Relaxed structures: Au6Cu

One point defect at a time was put into Au6Cu: Au vacancy (8-fold site); Au vacancy (10-fold site). The perfect cell has 28 atoms. Its lattice was held, and the atoms relaxed.

Au6Cu (P4/mmm), relaxed in PBEsol:
{"group": "P4/mmm", "cell": {"a": 3.94, "c": 7.93}, "sites": [["Au", "1b", 0, 0, 0.5], ["Au", "1c", 0.5, 0.5, 0], ["Au", "4i", 0, 0.5, 0.2535], ["Cu", "1a", 0, 0, 0]]}

A neutral Au vacancy (8-fold site) in Au6Cu (P4/mmm), 28-atom cell, relaxed in r2SCAN:
{"group": "I4/mmm", "cell": {"a": 7.937, "c": 16.063}, "sites": [["Au", "2b", 0, 0, 0.5], ["Au", "4c", 0, 0.5, 0], ["Au", "8f", 0.25, 0.25, 0.25], ["Au", "16n", 0, 0.2452, 0.1209], ["Au", "16n", 0, 0.2513, 0.3763], ["Cu", "4d", 0, 0.5, 0.25], ["Cu", "4e", 0, 0, 0.2473]]}

A neutral Au vacancy (8-fold site) in Au6Cu (P4/mmm), 28-atom cell, relaxed in PBEsol:
{"group": "I4/mmm", "cell": {"a": 7.879, "c": 15.859}, "sites": [["Au", "2b", 0, 0, 0.5], ["Au", "4c", 0, 0.5, 0], ["Au", "8f", 0.25, 0.25, 0.25], ["Au", "16n", 0, 0.2454, 0.121], ["Au", "16n", 0, 0.2513, 0.3764], ["Cu", "4d", 0, 0.5, 0.25], ["Cu", "4e", 0, 0, 0.2479]]}

A neutral Au vacancy (10-fold site) in Au6Cu (P4/mmm), 28-atom cell, relaxed in r2SCAN:
27
Lattice="0 7.937 0 -7.937 0 0 3.9685 -3.9685 8.0317" pbc="T T T"
Cu -3.969 0.132 0.041
Cu 0 0.184 0.011
Au -5.923 1.984 -0.001
Au -2.014 1.984 -0.001
Cu -3.969 3.836 0.041
Cu 0 3.785 0.011
Au -6.399 5.953 0.053
Au -1.538 5.953 0.053
Au -3.969 5.953 1.666
Au -6.076 0.048 2.015
Au -1.861 0.048 2.015
Au -6.076 3.92 2.015
Au -1.861 3.92 2.015
Au -3.969 1.984 2.114
Au 0 5.953 2.664
Au -3.969 -0.207 3.887
Au -3.969 4.176 3.887
Au 0 0.52 4.023
Au 0 3.449 4.023
Au -3.969 1.984 5.623
Au 0 -1.984 5.678
Au -3.969 -1.984 6.011
Au -1.976 0.016 5.993
Au 1.976 0.016 5.993
Au -1.976 3.953 5.993
Au 1.976 3.953 5.993
Au 0 1.984 6.465

A neutral Au vacancy (10-fold site) in Au6Cu (P4/mmm), 28-atom cell, relaxed in PBEsol:
27
Lattice="0 7.8791 0 -7.8791 0 0 3.9395 -3.9395 7.9296" pbc="T T T"
Cu -3.94 0.144 0.027
Cu 0 0.192 0.037
Au -5.862 1.97 0.006
Au -2.017 1.97 0.006
Cu 0 3.748 0.037
Cu -3.94 3.795 0.027
Au -6.367 5.909 0.038
Au -1.512 5.909 0.038
Au -3.94 5.909 1.611
Au -6.016 0.039 1.994
Au -1.863 0.039 1.994
Au -6.016 3.901 1.994
Au -1.863 3.901 1.994
Au -3.94 1.97 2.139
Au 0 5.909 2.616
Au -3.94 -0.251 3.841
Au -3.94 4.191 3.841
Au 0 0.522 3.969
Au 0 3.417 3.969
Au -3.94 1.97 5.507
Au 0 -1.97 5.588
Au -1.966 0.017 5.914
Au 1.966 0.017 5.914
Au -1.966 3.922 5.914
Au 1.966 3.922 5.914
Au -3.94 -1.97 5.968
Au 0 1.97 6.388
